Crystal record: LaYCo4Cd4As4 (Pm)

This crystal was derived from YCo2Au2As2 (Pm; itself made from YNi4As2 by substitution) by replacing 50% of the Y by La in an ordered pattern, then replacing Au by Cd.

How was it computed?
We optimised the atoms and lattice with plane-wave PBEsol, keeping the symmetry. We then ran r2SCAN on the result.

Computing times, on virtual CPUs of a shared Intel Xeon (Granite Rapids) server
Method | k-points | One run
PBEsol | 4×9×4 | 90 s on 8 CPUs
r2SCAN | 4×9×4 | 5.6 min on 2 CPUs
One run is the wall time to compute the 14-atom cell from scratch, at fixed geometry with those k-points, plus any analysis of its bands, orbitals and charges, which differs between methods.

A machine-learned potential finds that this structure, once disturbed, distorts and gains at least 65 meV per atom. The density of states is a broadened average over interpolated bands, and can be 20% or more from the value at the Fermi level itself. The properties listed below are for a state with no moment on Co.

Where are the atoms?
data_LaYCo4Cd4As4
_symmetry_space_group_name_H-M 'Pm'
_symmetry_Int_Tables_number 6
_cell_length_a 7.587
_cell_length_b 3.857
_cell_length_c 8.564
_cell_angle_alpha 90
_cell_angle_beta 98.43
_cell_angle_gamma 90
loop_
_atom_site_label
_atom_site_fract_x
_atom_site_fract_y
_atom_site_fract_z
Co1 0.8455 0.5 0.5993
Co2 0.3348 0.5 0.2048
Co3 0.6318 0.5 0.8136
Co4 0.1063 0 0.6884
As1 0.3068 0.5 0.7194
As2 0.6358 0.5 0.278
As3 0.1736 0 0.1792
As4 0.8052 0 0.741
La1 0.4737 0 0.5045
Y1 0.0395 0.5 0.9273
Cd1 0.1258 0.5 0.4312
Cd2 0.7536 0 0.0622
Cd3 0.3994 0 0.9532
Cd4 0.8681 0 0.3977

What does the calculation predict?
Property | Method and value
Formation energy (eV/atom) | PBEsol gives −0.284
Volume per atom (Å³) | PBEsol gives 17.71
Density of states within 0.4 eV of E_F (states/eV per atom) | PBEsol gives 0.69, r2SCAN gives 0.61

It has no band gap in PBEsol, and the states at the Fermi level are mainly Co d. The machine-learned potential SevenNet-l3i5 has no result, as it relaxes the parent to another structure.